Relaxed structures: Ba4PBiO

Shear strain was applied to Ba4PBiO between [100] and [001]. The strain is the decrease of the right angle between them, in hundredths of a radian. Indices refer to the conventional cell of the ordered crystal (I4mm). Only the atoms relaxed in the strained cells.

Ba4PBiO (I4mm), relaxed in HSEsol (our DFT code):
{"group": "I4mm", "cell": {"a": 5.105, "c": 18.169}, "sites": [["Ba", "2a", 0, 0, 0.6383], ["Ba", "2a", 0, 0, 0.9992], ["Ba", "4b", 0, 0.5, 0.3397], ["Bi", "2a", 0, 0, 0.1941], ["O", "2a", 0, 0, 0.8616], ["P", "2a", 0, 0, 0.4629]]}

Ba4PBiO (I4mm), relaxed in vdW-DF-cx (SIESTA):
{"group": "I4mm", "cell": {"a": 5.132, "c": 18.19}, "sites": [["Ba", "2a", 0, 0, 0.0001], ["Ba", "2a", 0, 0, 0.6399], ["Ba", "4b", 0, 0.5, 0.339], ["Bi", "2a", 0, 0, 0.1942], ["O", "2a", 0, 0, 0.86], ["P", "2a", 0, 0, 0.4633]]}

Ba4PBiO (I4mm), +0.75% shear strain between [100] and [001], relaxed in HSE06 (our DFT code):
{"group": "Cm", "cell": {"a": 19.026, "b": 5.166, "c": 5.166, "beta": 105.33}, "sites": [["Ba", "2a", 0.1378, 0.5, 0.6377], ["Ba", "2a", 0.34, 0.5, 0.3406], ["Ba", "2a", 0.34, 0, 0.8398], ["Ba", "2a", 0.4991, 0.5, 0.9993], ["Bi", "2a", 0.194, 0, 0.1956], ["O", "2a", 0.3617, 0.5, 0.8622], ["P", "2a", 0.4629, 0, 0.4601]]}

Ba4PBiO (I4mm), +0.75% shear strain between [100] and [001], relaxed in PBEsol (our DFT code):
{"group": "Cm", "cell": {"a": 18.823, "b": 5.103, "c": 5.103, "beta": 105.3}, "sites": [["Ba", "2a", 0.0003, 0, 0.9998], ["Ba", "2a", 0.1603, 0.5, 0.1608], ["Ba", "2a", 0.1604, 0, 0.6597], ["Ba", "2a", 0.3624, 0, 0.3621], ["Bi", "2a", 0.306, 0.5, 0.8044], ["O", "2a", 0.1377, 0, 0.1372], ["P", "2a", 0.0376, 0.5, 0.5407]]}

Ba4PBiO (I4mm), +0.75% shear strain between [100] and [001], relaxed in r2SCAN (our DFT code):
{"group": "Cm", "cell": {"a": 19.054, "b": 5.178, "c": 5.178, "beta": 105.34}, "sites": [["Ba", "2a", 0.1384, 0.5, 0.6384], ["Ba", "2a", 0.3397, 0.5, 0.3404], ["Ba", "2a", 0.3397, 0, 0.8395], ["Ba", "2a", 0.4992, 0.5, 0.9995], ["Bi", "2a", 0.194, 0, 0.1955], ["O", "2a", 0.3612, 0.5, 0.8617], ["P", "2a", 0.4632, 0, 0.4605]]}

Ba4PBiO (I4mm), +0.75% shear strain between [100] and [001], relaxed in HSEsol (our DFT code):
{"group": "Cm", "cell": {"a": 18.836, "b": 5.105, "c": 5.105, "beta": 105.3}, "sites": [["Ba", "2a", 0.0008, 0, 0.0006], ["Ba", "2a", 0.1603, 0.5, 0.1606], ["Ba", "2a", 0.1603, 0, 0.6597], ["Ba", "2a", 0.3617, 0, 0.3616], ["Bi", "2a", 0.3059, 0.5, 0.8043], ["O", "2a", 0.1384, 0, 0.1379], ["P", "2a", 0.0371, 0.5, 0.5399]]}

Ba4PBiO (I4mm), +0.75% shear strain between [100] and [001], relaxed in vdW-DF-cx (SIESTA):
{"group": "Cm", "cell": {"a": 18.865, "b": 5.131, "c": 5.131, "beta": 105.35}, "sites": [["Ba", "2a", 0.0001, 0, 0.9997], ["Ba", "2a", 0.1399, 0.5, 0.6404], ["Ba", "2a", 0.339, 0, 0.8387], ["Ba", "2a", 0.339, 0.5, 0.3395], ["Bi", "2a", 0.1942, 0, 0.1962], ["O", "2a", 0.36, 0.5, 0.8604], ["P", "2a", 0.4633, 0, 0.4605]]}

Ba4PBiO (I4mm), +1.5% shear strain between [100] and [001], relaxed in HSE06 (our DFT code):
{"group": "Cm", "cell": {"a": 18.989, "b": 5.166, "c": 5.166, "beta": 104.93}, "sites": [["Ba", "2a", 0.1377, 0.5, 0.6376], ["Ba", "2a", 0.34, 0.5, 0.3413], ["Ba", "2a", 0.34, 0, 0.8397], ["Ba", "2a", 0.4991, 0.5, 0.9995], ["Bi", "2a", 0.194, 0, 0.1971], ["O", "2a", 0.3618, 0.5, 0.8627], ["P", "2a", 0.4629, 0, 0.4574]]}

Ba4PBiO (I4mm), +1.5% shear strain between [100] and [001], relaxed in PBEsol (our DFT code):
{"group": "Cm", "cell": {"a": 18.786, "b": 5.103, "c": 5.103, "beta": 104.9}, "sites": [["Ba", "2a", 0.0003, 0, 0.9995], ["Ba", "2a", 0.1603, 0.5, 0.1611], ["Ba", "2a", 0.1604, 0, 0.659], ["Ba", "2a", 0.3624, 0, 0.362], ["Bi", "2a", 0.306, 0.5, 0.8027], ["O", "2a", 0.1376, 0, 0.1366], ["P", "2a", 0.0376, 0.5, 0.5437]]}

Ba4PBiO (I4mm), +1.5% shear strain between [100] and [001], relaxed in r2SCAN (our DFT code):
{"group": "Cm", "cell": {"a": 19.017, "b": 5.178, "c": 5.179, "beta": 104.94}, "sites": [["Ba", "2a", 0.1383, 0.5, 0.6385], ["Ba", "2a", 0.3397, 0.5, 0.341], ["Ba", "2a", 0.3397, 0, 0.8392], ["Ba", "2a", 0.4992, 0.5, 0.9997], ["Bi", "2a", 0.194, 0, 0.1971], ["O", "2a", 0.3613, 0.5, 0.8622], ["P", "2a", 0.4632, 0, 0.4577]]}

Ba4PBiO (I4mm), +1.5% shear strain between [100] and [001], relaxed in HSEsol (our DFT code):
{"group": "Cm", "cell": {"a": 18.8, "b": 5.105, "c": 5.106, "beta": 104.9}, "sites": [["Ba", "2a", 0.0007, 0, 0.0005], ["Ba", "2a", 0.1603, 0.5, 0.1608], ["Ba", "2a", 0.1604, 0, 0.659], ["Ba", "2a", 0.3617, 0, 0.3614], ["Bi", "2a", 0.3059, 0.5, 0.8027], ["O", "2a", 0.1384, 0, 0.1374], ["P", "2a", 0.0371, 0.5, 0.5426]]}

Ba4PBiO (I4mm), +1.5% shear strain between [100] and [001], relaxed in vdW-DF-cx (SIESTA):
{"group": "Cm", "cell": {"a": 18.828, "b": 5.131, "c": 5.132, "beta": 104.95}, "sites": [["Ba", "2a", 0.0001, 0, 0.9993], ["Ba", "2a", 0.1399, 0.5, 0.6409], ["Ba", "2a", 0.339, 0.5, 0.3401], ["Ba", "2a", 0.339, 0, 0.8384], ["Bi", "2a", 0.1941, 0, 0.1981], ["O", "2a", 0.36, 0.5, 0.8609], ["P", "2a", 0.4634, 0, 0.4578]]}

Ba4PBiO (I4mm), +2.25% shear strain between [100] and [001], relaxed in HSE06 (our DFT code):
{"group": "Cm", "cell": {"a": 18.952, "b": 5.166, "c": 5.166, "beta": 104.53}, "sites": [["Ba", "2a", 0.1377, 0.5, 0.6375], ["Ba", "2a", 0.3399, 0.5, 0.3419], ["Ba", "2a", 0.34, 0, 0.8396], ["Ba", "2a", 0.4991, 0.5, 0.9998], ["Bi", "2a", 0.194, 0, 0.1987], ["O", "2a", 0.3618, 0.5, 0.8632], ["P", "2a", 0.4629, 0, 0.4547]]}

Ba4PBiO (I4mm), +2.25% shear strain between [100] and [001], relaxed in PBEsol (our DFT code):
{"group": "Cm", "cell": {"a": 18.75, "b": 5.103, "c": 5.103, "beta": 104.5}, "sites": [["Ba", "2a", 0.0003, 0, 0.999], ["Ba", "2a", 0.1603, 0.5, 0.1615], ["Ba", "2a", 0.1604, 0, 0.6583], ["Ba", "2a", 0.3625, 0, 0.3618], ["Bi", "2a", 0.306, 0.5, 0.8011], ["O", "2a", 0.1376, 0, 0.136], ["P", "2a", 0.0376, 0.5, 0.5468]]}

Ba4PBiO (I4mm), +2.25% shear strain between [100] and [001], relaxed in r2SCAN (our DFT code):
{"group": "Cm", "cell": {"a": 18.98, "b": 5.178, "c": 5.179, "beta": 104.54}, "sites": [["Ba", "2a", 0.1383, 0.5, 0.6385], ["Ba", "2a", 0.3397, 0.5, 0.3416], ["Ba", "2a", 0.3398, 0, 0.839], ["Ba", "2a", 0.4993, 0.5, 0], ["Bi", "2a", 0.1939, 0, 0.1987], ["O", "2a", 0.3613, 0.5, 0.8627], ["P", "2a", 0.4632, 0, 0.4549]]}

Ba4PBiO (I4mm), +2.25% shear strain between [100] and [001], relaxed in HSEsol (our DFT code):
{"group": "Cm", "cell": {"a": 18.763, "b": 5.105, "c": 5.106, "beta": 104.5}, "sites": [["Ba", "2a", 0.0007, 0, 0.0003], ["Ba", "2a", 0.1603, 0.5, 0.1611], ["Ba", "2a", 0.1604, 0, 0.6584], ["Ba", "2a", 0.3618, 0, 0.3613], ["Bi", "2a", 0.306, 0.5, 0.8011], ["O", "2a", 0.1384, 0, 0.1369], ["P", "2a", 0.0371, 0.5, 0.5454]]}

Ba4PBiO (I4mm), +2.25% shear strain between [100] and [001], relaxed in vdW-DF-cx (SIESTA):
{"group": "Cm", "cell": {"a": 18.792, "b": 5.131, "c": 5.132, "beta": 104.55}, "sites": [["Ba", "2a", 0.0001, 0, 0.9989], ["Ba", "2a", 0.1398, 0.5, 0.6412], ["Ba", "2a", 0.3389, 0.5, 0.3407], ["Ba", "2a", 0.339, 0, 0.8382], ["Bi", "2a", 0.1941, 0, 0.1999], ["O", "2a", 0.3601, 0.5, 0.8614], ["P", "2a", 0.4634, 0, 0.4551]]}
